NaSr2Ca2B3N6 (Fmmm)

This crystal was modelled from NaSr4B3N6 (Im-3m) by replacing 50% of the Sr by Pb in an ordered pattern, then replacing Pb by Ca.

How was it computed?
Our DFT code relaxed the cell in HSE06, with our DFT code's soft PAW datasets, plane waves to 420 eV, Gaussian smearing of 0.02 eV. A copy was also relaxed with r2SCAN (our DFT code) and the machine-learned potential SevenNet-l3i5.

Computing times, on virtual CPUs of a shared AMD EPYC server
Method | k-points | One run
HSE06 (our DFT code) | 5×5×5 | 50 s on 4 CPUs
HSE06 (VASP) | 3×3×3 | not given
r2SCAN (our DFT code) | 5×5×5 | 60 s on 1 CPU
revTPSS (VASP) | 5×5×5 | not given
LMBJ (VASP) | 5×5×5 | not given
HSE12 (our DFT code) | 3×3×3 | 57 s on 1 CPU
SevenNet-l3i5 | n/a | under 1 s on 1 CPU
One run is the wall time to compute the 14-atom cell from scratch, at fixed geometry with those k-points, plus any analysis of its bands, orbitals and charges, which differs between methods. Semilocal runs correct the energies, forces and stresses of HSE06 (VASP) and HSE12 (our DFT code) for a coarse k-mesh, and a single run's time leaves them out.

What does the calculation predict?
Band gap (eV): HSE06 gives 3.16, r2SCAN gives 2.56
Formation energy (eV/atom): HSE06 gives −1.101, r2SCAN gives −1.271, SevenNet-l3i5 gives −1.114
Volume per atom (Å³): HSE06 gives 14.30, r2SCAN gives 14.26, SevenNet-l3i5 gives 14.56
Bulk modulus (GPa): SevenNet-l3i5 gives 73
Harmonic-mean electron mass (m_e): HSE06 gives 0.385, r2SCAN gives 0.397
Harmonic-mean hole mass (m_e): HSE06 gives 0.76, r2SCAN gives 0.80

In HSE06 the gap is indirect.

What is known of its stability?
At 0 K, PBEsol in our DFT code finds no imaginary vibration at the zone centre.

Where are the atoms?
data_NaSr2Ca2B3N6
_symmetry_space_group_name_H-M 'Fmmm'
_symmetry_Int_Tables_number 69
_cell_length_a 7.378
_cell_length_b 10.123
_cell_length_c 10.72
_cell_angle_alpha 90
_cell_angle_beta 90
_cell_angle_gamma 90
loop_
_atom_site_label
_atom_site_fract_x
_atom_site_fract_y
_atom_site_fract_z
B1 0 0 0.5
B2 0 0.25 0.25
N1 0.3194 0 0
N2 0 0.1701 0.1513
Na1 0 0 0
Ca1 0.25 0.25 0
Sr1 0.25 0 0.25

Na has 6 N at 2.36 to 2.37 Å; Sr has 6 N at 2.73 to 2.74 Å; Ca has 6 N at 2.58 to 2.59 Å.